PbBiSbSe4 (R3m)

PbBiSbSe4 was derived from SnBiSbSe4 (R3m; itself made from GeSb2Te4 by substitution) by replacing Sn by Pb.

How was it computed?
The geometry is from rev-vdW-DF2 (VASP, 500 eV cutoff) under symmetry constraints. Single-point runs followed with the hybrid B3PW91 (PySCF). Values from r2SCAN+rVV10 (VASP) follow a separate relaxation.

Computing times, on virtual CPUs of a shared server
Method | k-points | One run
rev-vdW-DF2 (VASP) | 7×7×7 | not given
r2SCAN+rVV10 (VASP) | 7×7×7 | not given
B3PW91 (PySCF) | 4×4×4 | 3.4 h on 1 CPU
One run is the wall time to compute the 7-atom cell from scratch, at fixed geometry with those k-points, plus any analysis of its bands, orbitals and charges, which differs between methods.

The B3PW91 k-mesh misses a band edge, which was reached by a step of 0.49 eV along the rev-vdW-DF2 bands. Spin-orbit coupling is left out of the properties listed below, though the crystal holds Bi and Pb.

Where are the atoms?
{"space_group": "R3m (No. 160, hexagonal axes)", "abc_angstrom": [4.172, 4.172, 39.737], "angles": [90, 90, 120], "sites": [["Se", "3a", 0, 0, 0.1397], ["Se", "3a", 0, 0, 0.8663], ["Se", "3a", 0, 0, 0.2853], ["Se", "3a", 0, 0, 0.706], ["Pb", "3a", 0, 0, 0.4344], ["Sb", "3a", 0, 0, 0.5702], ["Bi", "3a", 0, 0, 0.9981]]}

Bi has 6 Se at 2.91 to 3.03 Å; Sb has 6 Se at 2.83 to 3.08 Å; Pb has 6 Se at 2.86 to 3.44 Å.

What does the calculation predict?
Band gap (eV): B3PW91 gives 0.37
Formation energy (eV/atom): rev-vdW-DF2 gives −0.360, r2SCAN+rVV10 gives −0.407
Volume per atom (Å³): rev-vdW-DF2 gives 28.52, r2SCAN+rVV10 gives 28.44